Trigonal In4Ga2As5Sb from first principles

The starting structure is that of InAs (F-43m), with 1/3 of the In replaced by Ga and 1/6 of the As replaced by Sb in one ordered arrangement.

Method
The geometry is from PBE (GPAW, 550 eV cutoff) under symmetry constraints. Values from the machine-learned potential PET-OMat-S follow a separate relaxation.

Computing times, on virtual CPUs of a shared server
Method | k-points | One run
PBE (GPAW) | 7×7×1 | 3.5 min on 2 CPUs
r2SCAN (VASP) | 7×7×1 | not given
PET-OMat-S | n/a | under 1 s on 1 CPU
One run is the wall time to compute the 12-atom cell from scratch, at fixed geometry with those k-points, plus any analysis of its bands, orbitals and charges, which differs between methods.

Structure
The crystal is trigonal (P3m1). Its primitive cell in extended XYZ format, in Å:
12
Lattice="4.325 0 0 -2.1625 -3.7456 0 0 0 -21.1928" pbc="T T T"
Ga 2.163 -1.249 -20.348
Ga 0 0 -13.139
As 0 0 -21.08
As 2.163 -1.249 -17.844
As 0 0 -10.647
As 2.163 -1.249 -7.065
As 0 -2.497 -3.483
In 0 -2.497 -16.932
In 2.163 -1.249 -9.73
In 0 -2.497 -6.148
In 0 0 -2.564
Sb 0 -2.497 -14.072

Properties
Method | Formation energy (eV/atom) | Bulk modulus (GPa)
PBE | −0.242 | n/a
PET-OMat-S | −0.224 | 49

Stability
At 0 K, PET-OMat-S finds no imaginary vibration in a supercell of 48 atoms.